Rb2BaSrSb2 (P-4m2)

Rb2BaSrSb2 was derived from NaSrAs (F-43m) by replacing 50% of the Sr by Ba in an ordered pattern, then replacing As by Sb, then replacing Na by Rb.

The geometry is from r2SCAN (our DFT code, 500 eV cutoff) under symmetry constraints. Values from the hybrid HSE06 (VASP), PBEsol (our DFT code) and the machine-learned potential SevenNet-l3i5 follow a separate relaxation.

Computing times, on virtual CPUs of a shared AMD EPYC server
Method | k-points | One run
r2SCAN (our DFT code) | 5×5×4 | 49 s on 1 CPU
PBEsol (our DFT code) | 5×5×4 | 30 s on 1 CPU
SCAN+rVV10 (VASP) | 5×5×4 | not given
DD-r2SCANH (our DFT code) | 3×3×2 | 69 s on 1 CPU
HSE06 (VASP) | 3×3×2 | not given
SevenNet-l3i5 | n/a | under 1 s on 1 CPU
One run is the wall time to compute the 6-atom cell from scratch, at fixed geometry with those k-points, plus any analysis of its bands, orbitals and charges, which differs between methods. One run of DD-r2SCANH (our DFT code) leaves out the run for its permittivity. Semilocal runs correct the energies, forces and stresses of HSE06 (VASP) for a coarse k-mesh, and a single run's time leaves them out.

Spin-orbit coupling is left out of the properties listed below, though the crystal holds Sb. The HSE06 k-mesh is coarse, which can put its gap about 0.05 eV off.

The crystal is tetragonal, P-4m2 (No. 115), with a = 5.864 Å, c = 8.290 Å. Its sites are Rb 1a (0, 0, 0), 1c (1/2, 1/2, 1/2); Sb 2g (1/2, 0, 0.243); Ba 1d (0, 0, 1/2); Sr 1b (1/2, 1/2, 0).

Property | Method and value
Band gap (eV) | r2SCAN gives 1.27, HSE06 gives 1.46, PBEsol gives 0.85
Formation energy (eV/atom) | r2SCAN gives −0.881, HSE06 gives −0.792, PBEsol gives −0.676, SevenNet-l3i5 gives −0.659
Volume per atom (Å³) | r2SCAN gives 47.52, HSE06 gives 47.49, PBEsol gives 45.60, SevenNet-l3i5 gives 48.85
Mean static permittivity | r2SCAN gives 9.2
Bulk modulus (GPa) | PBEsol gives 20, SevenNet-l3i5 gives 16
Harmonic-mean electron mass (m_e) | r2SCAN gives 0.233, HSE06 gives 0.219, PBEsol gives 0.208
Harmonic-mean hole mass (m_e) | r2SCAN gives 1.16, HSE06 gives 1.09, PBEsol gives 1.02
Mean electronic permittivity | r2SCAN gives 5.50
Shear modulus (GPa) | PBEsol gives 9, SevenNet-l3i5 gives 5

In r2SCAN the gap is indirect; the valence edge is mainly Sb p; the conduction edge is mainly Rb s and Sb s. The hybrid DD-r2SCANH in our DFT code disagrees on the band gap, giving 2.00 eV.

At 0 K, r2SCAN finds no imaginary vibration at the zone centre.